Monoclinic AgMnGe2O6 from first principles

The starting structure is that of LiAlSi2O6 (C222), with Al replaced by Mn, Li replaced by Ag, and Si replaced by Ge.

Method
VASP relaxed the atoms and the lattice in PBE+U, with PBE PAW potentials (O, Mn_pv, Ge_d, Ag), a 520 eV cutoff, Gaussian smearing of 0.05 eV, U = 3.9 eV on Mn d and 4×3×3 k-points along the computed cell's own vectors. r2SCAN was run once at that geometry, with no U, from the same starting spins. The spins are collinear and spin–orbit coupling is left out, so no moment has an orbital part. An atom's moment is the part within a sphere round it, so the atoms' moments needn't add up to the cell's. In a test, such moments on V to Ni lay typically 0.2 to 0.4 μB from measured ordered moments. In a test, a search of spin orders like the one below ended with antiparallel spins for three in four known antiferromagnets, and with parallel ones for seven in eight ferromagnets.

Computing times, on virtual CPUs of a shared Intel Xeon server
Method | k-points | Work | Runs | Total CPU time
PBE+U (VASP) | 4×3×3 | 1 cell of 20 atoms, relaxed | 26 | 8.3 h
r2SCAN (VASP) | 4×3×3 | 1 cell of 20 atoms, fixed geometry | 1 | 70 min
A total includes any relaxation, mostly from another method's geometry, and further runs for band edges, spin states, other properties or references, whose cells and meshes can differ.

A machine-learned potential finds that the relaxed structure, once disturbed, distorts and gains about 36 meV per atom or more. The atoms moved far, or the cell changed much in shape, as it relaxed. So its bonds may not be those of the starting structure. The PBE+U formation energy is against the pure elements, each relaxed by the same method but with no U on Mn. It includes the fitted corrections of Wang et al. (2021) that the Materials Project uses: −0.687 eV for each O and −1.668 eV for each Mn. In a test on known compounds, such values lay typically 0.05 eV per atom from measured enthalpies, and over 0.18 in one case of ten. It doesn't show whether the crystal is stable against other compounds.

Results
Net spin moment of the 20-atom cell: PBE+U gives 0.00 μB, r2SCAN gives 0.00 μB
Formation energy: PBE+U gives −1.668 eV/atom
Volume: PBE+U gives 16.18 Å³ per atom

In PBE+U the state given has antiparallel spins that cancel, and a gap at the computed k-points. Its spins started with sizes of 5 μB on Mn. The cell was doubled to hold this order. The crystal was first relaxed from a start with parallel spins, and two other patterns of signs were then tried at that geometry. The lower lay 1 meV per atom of Mn below the first state, so it was relaxed in its turn and is the one given. The first had parallel spins, with a net moment of 8.00 μB for this cell. So small a difference leaves the true order open. The relaxation kept the symmetry of the atoms and their starting spins. Any distortions of under 0.02 Å were then averaged out. The crystal started in the space group C222 and ended in P2. That change may belong to this one state at 0 K, and need not be seen in a sample.

Structure
The crystal is monoclinic (P2). Its 20-atom cell in extended XYZ format, in Å:
20
Lattice="2.797 -5.3405 0 5.9043 0.1723 -5.0526 5.9043 0.1723 5.0526" pbc="T T T"
O 5.824 -2.188 -0.084
O 10.416 -3.878 -1.954
O 7.117 -4.003 1.777
O 2.877 -2.981 -0.084
O 10.093 -0.945 -1.954
O 7.489 -0.993 -3.275
O 11.728 -2.015 -0.084
O 4.512 -4.051 -1.954
O 7.117 -4.003 -3.275
O 8.781 -2.808 -0.084
O 4.189 -1.117 -1.954
O 7.489 -0.993 1.777
Mn 2.952 0.086 2.227
Mn 8.856 0.258 2.227
Ge 7.303 -2.498 -4.161
Ge 10.255 -2.412 -0.996
Ge 7.303 -2.498 0.891
Ge 4.351 -2.584 -0.996
Ag 5.904 0.172 -1.601
Ag 5.904 0.172 3.452

Spin moments in μB, in the same order of atoms:
PBE+U: 0.01 −0.01 −0.02 0.01 −0.01 −0.02 −0.01 0.01 0.02 −0.01 0.01 0.02 3.98 −3.98 0.00 0.01 0.00 −0.01 0.00 0.00
r2SCAN: 0.01 0.02 0.01 0.01 0.02 0.01 −0.01 −0.02 −0.01 −0.01 −0.02 −0.01 3.75 −3.75 0.00 0.02 0.00 −0.02 0.00 0.00